Computed properties of Mn3PtPdNi7 (Pmmm)

This crystal was built from Fe3PtPdNi7 (Pmmm; itself made from Ni3Fe by substitution) by replacing Fe by Mn.

How was it computed?
Structure relaxed by PBEsol in the program VASP. Relaxed separately: the machine-learned potential SevenNet-l3i5.

Computing times, on virtual CPUs of a shared AMD EPYC server
Method | k-points | One run
PBEsol (VASP) | 9×9×3 | not given
SevenNet-l3i5 | n/a | under 1 s on 1 CPU
PBEsol+DMFT (w2dynamics) | 10×10×4 | 17 min on 16 CPUs
One run is the wall time to compute the 12-atom cell from scratch, at fixed geometry with those k-points, plus any analysis of its bands, orbitals and charges, which differs between methods. DMFT's k-points and times are for primitive cells, which can have fewer atoms, and one run covers its bands and all the iterations of its loop.

The formation energy's elemental references include antiferromagnetic fcc Mn. The density of states is a broadened average over interpolated bands, and can be 20% or more from the value at the Fermi level itself. The spins were started parallel, and another order may lie lower.

Where are the atoms?
The crystal is orthorhombic, Pmmm (No. 47), with a = 3.644 Å, b = 3.661 Å, c = 10.491 Å. Its sites are Mn 2q (0, 0, 0.3175), 1a (0, 0, 0); Ni 2t (1/2, 1/2, 0.3188), 2r (0, 1/2, 0.1587), 2s (1/2, 0, 0.1585), 1f (1/2, 1/2, 0); Pd 1g (0, 1/2, 1/2); Pt 1d (1/2, 0, 1/2).

What does the calculation predict?
Property | Method and value
Formation energy (eV/atom) | PBEsol gives −0.098, SevenNet-l3i5 gives −0.106
Spin moment per atom (μB) | PBEsol gives 1.17
Volume per atom (Å³) | PBEsol gives 11.67, SevenNet-l3i5 gives 12.16
Bulk modulus (GPa) | SevenNet-l3i5 gives 181
Density of states within 0.4 eV of E_F (states/eV per atom) | PBEsol gives 1.12

It has no band gap in PBEsol, and the states at the Fermi level are mainly Ni d and Mn d. Local-orbital PBEsol in the program CP2K has no result, as it didn't converge within the allowed steps. Dynamical mean-field theory (PBEsol+DMFT in w2dynamics; U = 6 eV and J = 0.76 eV on Mn d; U = 8.5 eV and J = 0.93 eV on Ni d; U = 5.1 eV and J = 0.7 eV on Pd d) describes the paramagnet at 600 K. Such results depend on U and J. The paramagnet is a metal whose carriers scatter off the localised d electrons of Mn, so no mass enhancement is given. It has unscreened d moments of up to 3.6 μB.

What is known of its stability?
At 0 K, SevenNet-l3i5 finds no imaginary vibration in a supercell of 48 atoms.